CuNb2O6 (P-1)

The starting structure is a calculated one from the Open Quantum Materials Database.

We optimised the atoms and lattice with plane-wave HSE06 in our DFT code, keeping the symmetry. We then ran local-orbital PBEsol+U (SIESTA; U = 5.5 eV on Cu 3d) on the result. For comparison we relaxed it with r2SCAN (our DFT code).

Computing times, on virtual CPUs of a shared AMD EPYC server
Method | k-points | One run
HSE06 (our DFT code) | 7×5×4 | 84 s on 4 CPUs
r2SCAN (our DFT code) | 7×5×4 | 80 s on 1 CPU
PBEsol+U (SIESTA) | 7×5×4 | not given
r2SCAN+D3(BJ) (our DFT code) | 7×5×4 | 64 s on 1 CPU
G0W0@r2SCAN (VASP) | 6×4×3 | not given
PBEsol+DMFT (w2dynamics) | 10×8×6 | not given
One run is the wall time to compute the 9-atom cell from scratch, at fixed geometry with those k-points, plus any analysis of its bands, orbitals and charges, which differs between methods. DMFT's k-points and times are for primitive cells, which can have fewer atoms, and one run covers its bands and all the iterations of its loop.

Bulk CuNb2O6 was computed with parallel spins. At its relaxed geometry under PBEsol, the lower of two antiparallel starts ends about 25 meV per magnetic atom lower, so the moment, gap and stability given are not the ground state's. That test may not hold for HSE06, which finds much larger moments.

Property | Method and value
Band gap (eV) | HSE06 gives 3.39, r2SCAN gives 1.16, PBEsol+U gives 1.66
Formation energy (eV/atom) | HSE06 gives −2.285, r2SCAN gives −2.387
Spin moment per atom (μB) | HSE06 gives 0.11, r2SCAN gives 0.11, PBEsol+U gives 0.11
Volume per atom (Å³) | HSE06 gives 12.48, r2SCAN gives 12.41

PBEsol in our DFT code disagrees on the band gap, giving 0.16 eV. Dynamical mean-field theory (PBEsol+DMFT in w2dynamics; U = 9.4 eV and J = 0.98 eV on Cu d; a static U of 8 eV on O p) describes the paramagnet at 600 K. Such results depend on U and J, and a gap is typically 0.6 eV off. The paramagnet is an insulator, whose states are 39% Cu d just below the gap and 42% just above. It has a gap of about 2.9 eV and unscreened d moments of up to 0.9 μB.

At 0 K, PBEsol in our DFT code finds no imaginary vibration at the zone centre.

The crystal is triclinic (P-1). Its primitive cell in JSON:
{"lattice_angstrom": [[-3.8433, 0.001, -0.0954], [-1.6712, -4.8697, -0.0479], [-1.2791, -2.2247, 5.9668]], "species": ["O", "O", "O", "O", "O", "O", "Cu", "Nb", "Nb"], "fractional": [[0.9862, 0.321, 0.7072], [0.0138, 0.679, 0.2928], [0.7634, 0.7986, 0.8907], [0.2366, 0.2014, 0.1093], [0.685, 0.1788, 0.4275], [0.315, 0.8212, 0.5725], [0.0, 0.0, 0.0], [0.8325, 0.7242, 0.6384], [0.1675, 0.2758, 0.3616]]}